Crystal record: Fe3Co8Ni2 (C2/m)

The starting structure is a calculated one from the Alexandria database (agm005635921).

How was it computed?
The geometry is from PBEsol (VASP, 450 eV cutoff) under symmetry constraints. Single-point runs followed with r2SCAN (VASP). Values from the machine-learned potential SevenNet-0 follow a separate relaxation.

Computing times, on virtual CPUs of a shared Intel Xeon server
Method | k-points | One run
PBEsol (VASP) | 9×6×9 | not given
r2SCAN (VASP) | 9×6×9 | not given
SCAN+rVV10 (VASP) | 9×6×9 | not given
SevenNet-0 | n/a | under 1 s on 1 CPU
PBEsol+DMFT (w2dynamics) | 10×6×10 | 36 min on 16 CPUs
One run is the wall time to compute the 13-atom cell from scratch, at fixed geometry with those k-points, plus any analysis of its bands, orbitals and charges, which differs between methods. DMFT's k-points and times are for primitive cells, which can have fewer atoms, and one run covers its bands and all the iterations of its loop.

The density of states is a broadened average over interpolated bands, and can be 20% or more from the value at the Fermi level itself. The spins were started parallel, and another order may lie lower.

Where are the atoms?
data_Fe3Co8Ni2
_symmetry_space_group_name_H-M 'C2/m'
_symmetry_Int_Tables_number 12
_cell_length_a 14.473
_cell_length_b 3.461
_cell_length_c 5.504
_cell_angle_alpha 90
_cell_angle_beta 94.52
_cell_angle_gamma 90
loop_
_atom_site_label
_atom_site_fract_x
_atom_site_fract_y
_atom_site_fract_z
Fe1 0 0 0
Fe2 0.0796 0 0.611
Co1 0.1553 0 0.2271
Co2 0.7683 0 0.1535
Co3 0.3052 0 0.4636
Co4 0.5398 0 0.3058
Ni1 0.3831 0 0.0785

What does the calculation predict?
Property | PBEsol | SevenNet-0 | r2SCAN
Formation energy (eV/atom) | 0.010 | −0.021 | n/a
Spin moment per atom (μB) | 1.66 | n/a | 1.83
Volume per atom (Å³) | 10.57 | 10.87 | n/a
Bulk modulus (GPa) | n/a | 156 | n/a
Density of states within 0.4 eV of E_F (states/eV per atom) | 1.11 | n/a | 0.77

It has no band gap in PBEsol, and the states at the Fermi level are mainly Co d. In Quantum ESPRESSO, PBEsol gives a density of states within 0.4 eV of E_F of 1.02 states/eV per atom. Dynamical mean-field theory (PBEsol+DMFT in w2dynamics; U = 7.3 eV and J = 0.88 eV on Co d; U = 6.6 eV and J = 0.82 eV on Fe d; U = 8.5 eV and J = 0.93 eV on Ni d) describes the paramagnet at 600 K. Such results depend on U and J. The paramagnet is a bad metal, in which d electrons of Fe scatter too strongly to form quasiparticles, so it has no mass enhancement. It has unscreened d moments of up to 1.9 μB.

What is known of its stability?
At 0 K, SevenNet-0 finds no imaginary vibration in a supercell of 26 atoms.